Relaxed structures: HfTiSi2

Biaxial strain was applied to HfTiSi2 in the (001) plane. Positive strain is tensile. Indices refer to the conventional cell of the ordered crystal (P21/m). The atoms and the rest of the lattice relaxed, so that the only stress is the imposed one.

HfTiSi2 (P21/m), -1.6% biaxial strain in the (001) plane, relaxed in PBEsol (VASP):
{"group": "P2_1/m", "cell": {"a": 5.016, "b": 3.626, "c": 6.771, "beta": 90.96}, "sites": [["Hf", "2e", 0.1293, 0.75, 0.1796], ["Si", "2e", 0.1519, 0.25, 0.4645], ["Si", "2e", 0.3605, 0.25, 0.9511], ["Ti", "2e", 0.3732, 0.75, 0.6789]]}

HfTiSi2 (P21/m), -0.8% biaxial strain in the (001) plane, relaxed in PBEsol (VASP):
{"group": "P2_1/m", "cell": {"a": 5.057, "b": 3.655, "c": 6.721, "beta": 90.99}, "sites": [["Hf", "2e", 0.1293, 0.75, 0.1783], ["Si", "2e", 0.151, 0.25, 0.4642], ["Si", "2e", 0.3613, 0.25, 0.9506], ["Ti", "2e", 0.3733, 0.75, 0.6777]]}

HfTiSi2 (P21/m), +0.8% biaxial strain in the (001) plane, relaxed in PBEsol (VASP):
{"group": "P2_1/m", "cell": {"a": 5.139, "b": 3.714, "c": 6.629, "beta": 91.06}, "sites": [["Hf", "2e", 0.1297, 0.75, 0.176], ["Si", "2e", 0.1495, 0.25, 0.4637], ["Si", "2e", 0.3625, 0.25, 0.9499], ["Ti", "2e", 0.3733, 0.75, 0.6757]]}

HfTiSi2 (P21/m), +1.6% biaxial strain in the (001) plane, relaxed in PBEsol (VASP):
{"group": "P2_1/m", "cell": {"a": 5.18, "b": 3.744, "c": 6.586, "beta": 91.09}, "sites": [["Hf", "2e", 0.13, 0.75, 0.1749], ["Si", "2e", 0.149, 0.25, 0.4635], ["Si", "2e", 0.3629, 0.25, 0.9496], ["Ti", "2e", 0.3733, 0.75, 0.6747]]}

HfTiSi2 (P21/m), +1.6% biaxial strain in the (001) plane, other dimensions held, relaxed in PBEsol (VASP):
{"group": "P2_1/m", "cell": {"a": 5.18, "b": 3.744, "c": 6.674, "beta": 91.04}, "sites": [["Hf", "2e", 0.1297, 0.75, 0.1759], ["Si", "2e", 0.1495, 0.25, 0.4635], ["Si", "2e", 0.3624, 0.25, 0.95], ["Ti", "2e", 0.373, 0.75, 0.6758]]}
